Relaxed structures: GaSb

Films of GaSb with (110) faces were cut to different thicknesses. Each has the bulk's composition, and bare surfaces. The in-plane lattice was held at the bulk's, and all atoms relaxed.

The (110) surface of GaSb (F-43m), 6.5 Å film, relaxed in PBEsol (Quantum ESPRESSO):
6
Lattice="6.1114 0 0 0 4.3214 0 0 0 17.3238" pbc="T T F"
Sb 4.631 0 6.237
Ga 3.306 2.161 6.969
Ga 5.764 0 8.662
Sb 1.281 2.161 8.662
Ga 3.306 2.161 10.354
Sb 4.631 0 11.087
